Relaxed structures: HfO2

Films of HfO2 with (001) faces were cut to different thicknesses. Each has the bulk's composition, and bare surfaces. The in-plane lattice was held at the bulk's, and all atoms relaxed.

HfO2 (I41/amd), relaxed in PBEsol (Quantum ESPRESSO):
{"group": "I4_1/amd", "origin": 2, "cell": {"a": 3.987, "c": 10.505}, "sites": [["Hf", "4b", 0, 0.25, 0.375], ["O", "8e", 0, 0.25, 0.1728]]}

The (001) surface of HfO2 (I41/amd), 5.2 Å film, relaxed in PBEsol (Quantum ESPRESSO):
6
Lattice="3.9871 0 0 0 3.9871 0 0 0 16.614" pbc="T T F"
O 0 0 6.49
Hf 0 1.994 7.041
O 1.994 1.994 7.533
O 0 1.994 9.081
Hf 1.994 1.994 9.573
O 1.994 0 10.124

The (001) surface of HfO2 (I41/amd), 7.8 Å film, relaxed in PBEsol (Quantum ESPRESSO):
9
Lattice="3.9871 0 0 0 3.9871 0 0 0 19.2299" pbc="T T F"
O 0 0 6.499
Hf 0 1.994 7.036
O 1.994 1.994 7.513
O 0 1.994 9.095
Hf 1.994 1.994 9.615
O 1.994 0 10.134
O 1.994 1.994 11.717
Hf 1.994 0 12.194
O 0 0 12.73

The (001) surface of HfO2 (I41/amd), 10.5 Å film, relaxed in PBEsol (Quantum ESPRESSO):
12
Lattice="3.9871 0 0 0 3.9871 0 0 0 21.8457" pbc="T T F"
O 0 0 6.489
Hf 0 1.994 7.027
O 1.994 1.994 7.503
O 0 1.994 9.089
Hf 1.994 1.994 9.601
O 1.994 0 10.115
O 1.994 1.994 11.73
Hf 1.994 0 12.245
O 0 0 12.757
O 1.994 0 14.343
Hf 0 0 14.819
O 0 1.994 15.357

The (001) surface of HfO2 (I41/amd), 13.1 Å film, relaxed in PBEsol (Quantum ESPRESSO):
15
Lattice="3.9871 0 0 0 3.9871 0 0 0 24.4616" pbc="T T F"
O 0 0 6.484
Hf 0 1.994 7.021
O 1.994 1.994 7.498
O 0 1.994 9.083
Hf 1.994 1.994 9.595
O 1.994 0 10.107
O 1.994 1.994 11.726
Hf 1.994 0 12.231
O 0 0 12.735
O 1.994 0 14.355
Hf 0 0 14.867
O 0 1.994 15.379
O 0 0 16.964
Hf 0 1.994 17.44
O 1.994 1.994 17.978
